Relaxed structures: SrCeCuO4

Hydrostatic pressure was applied to SrCeCuO4. The atoms and the lattice relaxed at each pressure.

SrCeCuO4 (I4mm), unstable to distortion according to a learned potential, relaxed in PBE (VASP):
{"group": "I4mm", "cell": {"a": 3.777, "c": 13.084}, "sites": [["Ce", "2a", 0, 0, 0.3602], ["Cu", "2a", 0, 0, 0.9965], ["O", "2a", 0, 0, 0.1999], ["O", "2a", 0, 0, 0.8244], ["O", "4b", 0, 0.5, 0.4889], ["Sr", "2a", 0, 0, 0.6412]]}

SrCeCuO4 (I4mm), at 5 GPa, relaxed in PBE (VASP):
{"group": "I4mm", "cell": {"a": 3.729, "c": 12.901}, "sites": [["Ce", "2a", 0, 0, 0.3595], ["Cu", "2a", 0, 0, 0.0002], ["O", "2a", 0, 0, 0.1965], ["O", "2a", 0, 0, 0.8244], ["O", "4b", 0, 0.5, 0.4895], ["Sr", "2a", 0, 0, 0.6405]]}

SrCeCuO4 (I4mm), at 10 GPa, relaxed in PBE (VASP):
{"group": "I4mm", "cell": {"a": 3.688, "c": 12.752}, "sites": [["Ce", "2a", 0, 0, 0.3591], ["Cu", "2a", 0, 0, 0.0032], ["O", "2a", 0, 0, 0.1938], ["O", "2a", 0, 0, 0.8244], ["O", "4b", 0, 0.5, 0.4897], ["Sr", "2a", 0, 0, 0.6401]]}

SrCeCuO4 (I4mm), at 15 GPa, relaxed in PBE (VASP):
{"group": "I4mm", "cell": {"a": 3.654, "c": 12.628}, "sites": [["Ce", "2a", 0, 0, 0.3588], ["Cu", "2a", 0, 0, 0.0056], ["O", "2a", 0, 0, 0.1918], ["O", "2a", 0, 0, 0.8243], ["O", "4b", 0, 0.5, 0.4898], ["Sr", "2a", 0, 0, 0.6399]]}
